Sn2V2Te5 (P-3m1)

This crystal was derived from Ge2V2Te5 (P-3m1; itself made from Ge2Sb2Te5 by substitution) by replacing Ge by Sn.

Method
The geometry is from rVV10 (420 eV cutoff) under symmetry constraints.

Computing times, on virtual CPUs of a shared Intel Xeon (Granite Rapids) server
Method | k-points | One run
rVV10 | 9×9×2 | 3 min on 2 CPUs
One run is the wall time to compute the 9-atom cell from scratch, at fixed geometry with those k-points, plus any analysis of its bands, orbitals and charges, which differs between methods.

A machine-learned potential finds that this structure, once disturbed, distorts and gains at least 49 meV per atom. The density of states is a broadened average over interpolated bands, and can be 20% or more from the value at the Fermi level itself. Bulk Sn2V2Te5 was computed with parallel spins. At its relaxed geometry under rVV10, the lower of two antiparallel starts ends within 15 meV per magnetic atom, so the true order is left open. The geometry comes from the rVV10 functional, which tends to make lattice constants too large, by up to about 3%.

Structure
The crystal is trigonal, P-3m1 (No. 164), with a = 4.231 Å, c = 17.134 Å. Its sites are V 2c (0, 0, 0.3340); Sn 2d (2/3, 1/3, 0.1173); Te 1a (0, 0, 0), 2d (1/3, 2/3, 0.2372), 2d (2/3, 1/3, 0.4092).

Properties
Property | rVV10
Formation energy (eV/atom) | −0.148
Spin moment per atom (μB) | 0.46
Volume per atom (Å³) | 29.52
Density of states at E_F (states/eV per atom) | 0.75

It has no band gap in rVV10, and the states at the Fermi level are mainly V d.